Monoclinic AgCu6 from first principles

The starting structure is that of Cu (Fm-3m), with 1/7 of the Cu replaced by Ag in one ordered arrangement.

Method
VASP relaxed the cell in r2SCAN, with PBE PAW potentials (Cu, Ag), a 500 eV cutoff, Gaussian smearing of 0.1 eV. A copy was also relaxed with the machine-learned potential PET-OMAD-S.

Computing times, on virtual CPUs of a shared AMD EPYC server
Method | k-points | One run
r2SCAN (VASP) | 12×12×7 | not given
r2SCAN (GPAW) | 12×12×7 | 7.7 min on 8 CPUs
PET-OMAD-S | n/a | under 1 s on 1 CPU
One run is the wall time to compute the 7-atom cell from scratch, at fixed geometry with those k-points, plus any analysis of its bands, orbitals and charges, which differs between methods.

The density of states is a broadened average over interpolated bands, and can be 20% or more from the value at the Fermi level itself.

Structure
The crystal is monoclinic (C2/m). Its primitive cell in extended XYZ format, in Å:
7
Lattice="4.117 -1.8217 0.018 4.117 1.8217 0.018 -0.7982 0 5.7564" pbc="T T T"
Cu 6.974 0 4.621
Cu 1.254 0 3.771
Cu 6.182 0 2.021
Cu 0.462 0 1.172
Cu 2.884 0 0.382
Cu 4.552 0 5.41
Ag 3.718 0 2.896

Properties
Property | Method and value
Formation energy (eV/atom) | r2SCAN gives 0.060, PET-OMAD-S gives 0.049
Volume per atom (Å³) | r2SCAN gives 12.34, PET-OMAD-S gives 12.12
Bulk modulus (GPa) | PET-OMAD-S gives 147
Density of states at E_F (states/eV per atom) | r2SCAN gives 0.28

It has no band gap in r2SCAN, and the states at the Fermi level are mainly Cu d and Cu p.

Stability
At 0 K, PET-OMAD-S finds no imaginary vibration in a supercell of 56 atoms. In r2SCAN it is unstable against its elements.